Relaxed structures: ScInN2

In ScInN2, every In atom was replaced by Al or Ga. Each began in the structure of ScInN2, and the atoms and the lattice relaxed within its symmetry.

ScGaN2 (C2/m), held on the lattice of ScInN2, relaxed in PBE (VASP):
{"group": "C2/m", "cell": {"a": 10.822, "b": 3.27, "c": 5.639, "beta": 99.25}, "sites": [["Ga", "4i", 0.1354, 0, 0.3762], ["N", "2a", 0, 0, 0], ["N", "2d", 0, 0.5, 0.5], ["N", "4i", 0.2496, 0.5, 0.2644], ["Sc", "4i", 0.117, 0.5, 0.8563]]}
